Relaxed structures: In2Te

In In2Te, every Te atom was replaced by S or Se. Each began in the structure of In2Te, and the atoms and the lattice relaxed within its symmetry.

In2Te (Cmcm), relaxed in BEEF-vdW (VASP):
{"group": "Cmcm", "cell": {"a": 4.574, "b": 13.668, "c": 6.731}, "sites": [["In", "4c", 0, 0.0139, 0.75], ["In", "4c", 0, 0.3323, 0.75], ["Te", "4c", 0, 0.3351, 0.25]]}

In2S (Cmcm), relaxed in r2SCAN (our DFT code):
{"group": "Cmcm", "cell": {"a": 3.948, "b": 12.626, "c": 5.948}, "sites": [["In", "4c", 0, 0.0184, 0.75], ["In", "4c", 0, 0.328, 0.75], ["S", "4c", 0, 0.3208, 0.25]]}

In2S (Cmcm), relaxed in BEEF-vdW (VASP):
{"group": "Cmcm", "cell": {"a": 4.074, "b": 13.226, "c": 6.232}, "sites": [["In", "4c", 0, 0.0269, 0.75], ["In", "4c", 0, 0.3251, 0.75], ["S", "4c", 0, 0.3313, 0.25]]}

In2S (Cmcm), relaxed in r2SCAN+SOC (our DFT code):
{"group": "Cmcm", "cell": {"a": 3.946, "b": 12.617, "c": 5.941}, "sites": [["In", "4c", 0, 0.0179, 0.75], ["In", "4c", 0, 0.3279, 0.75], ["S", "4c", 0, 0.3206, 0.25]]}

In2S (Cmcm), relaxed in HSE06 (our DFT code):
{"group": "Cmcm", "cell": {"a": 3.966, "b": 12.665, "c": 5.973}, "sites": [["In", "4c", 0, 0.0221, 0.75], ["In", "4c", 0, 0.3282, 0.75], ["S", "4c", 0, 0.3227, 0.25]]}

In2Se (Cmcm), relaxed in PBEsol (our DFT code):
{"group": "Cmcm", "cell": {"a": 4.077, "b": 12.706, "c": 5.999}, "sites": [["In", "4c", 0, 0.0171, 0.75], ["In", "4c", 0, 0.3346, 0.75], ["Se", "4c", 0, 0.3236, 0.25]]}

In2Se (Cmcm), relaxed in BEEF-vdW (VASP):
{"group": "Cmcm", "cell": {"a": 4.28, "b": 13.435, "c": 6.424}, "sites": [["In", "4c", 0, 0.0227, 0.75], ["In", "4c", 0, 0.3279, 0.75], ["Se", "4c", 0, 0.3331, 0.25]]}

In2Se (Cmcm), relaxed in r2SCAN+SOC (our DFT code):
{"group": "Cmcm", "cell": {"a": 4.112, "b": 12.816, "c": 6.088}, "sites": [["In", "4c", 0, 0.0149, 0.75], ["In", "4c", 0, 0.3322, 0.75], ["Se", "4c", 0, 0.3236, 0.25]]}

In2Se (Cmcm), relaxed in HSE06 (our DFT code):
{"group": "Cmcm", "cell": {"a": 4.144, "b": 12.86, "c": 6.12}, "sites": [["In", "4c", 0, 0.0197, 0.75], ["In", "4c", 0, 0.3327, 0.75], ["Se", "4c", 0, 0.3246, 0.25]]}

In2Se (Cmcm), held on the lattice of In2Te, relaxed in r2SCAN (our DFT code):
{"group": "Cmcm", "cell": {"a": 4.398, "b": 13.142, "c": 6.375}, "sites": [["In", "4c", 0, 0.0233, 0.75], ["In", "4c", 0, 0.3285, 0.75], ["Se", "4c", 0, 0.3301, 0.25]]}

In2Se (Cmcm), held on the lattice of In2Te, relaxed in PBEsol (our DFT code):
{"group": "Cmcm", "cell": {"a": 4.362, "b": 12.941, "c": 6.26}, "sites": [["In", "4c", 0, 0.0225, 0.75], ["In", "4c", 0, 0.3298, 0.75], ["Se", "4c", 0, 0.3299, 0.25]]}

In2Se (Cmcm), held on the lattice of In2Te, relaxed in BEEF-vdW (VASP):
{"group": "Cmcm", "cell": {"a": 4.574, "b": 13.678, "c": 6.736}, "sites": [["In", "4c", 0, 0.0291, 0.75], ["In", "4c", 0, 0.3237, 0.75], ["Se", "4c", 0, 0.3386, 0.25]]}

In2Se (Cmcm), held on the lattice of In2Te, relaxed in r2SCAN+SOC (our DFT code):
{"group": "Cmcm", "cell": {"a": 4.395, "b": 13.143, "c": 6.372}, "sites": [["In", "4c", 0, 0.0232, 0.75], ["In", "4c", 0, 0.3286, 0.75], ["Se", "4c", 0, 0.33, 0.25]]}

In2Se (Cmcm), held on the lattice of In2Te, relaxed in HSE06 (our DFT code):
{"group": "Cmcm", "cell": {"a": 4.416, "b": 13.185, "c": 6.411}, "sites": [["In", "4c", 0, 0.0275, 0.75], ["In", "4c", 0, 0.3302, 0.75], ["Se", "4c", 0, 0.3335, 0.25]]}
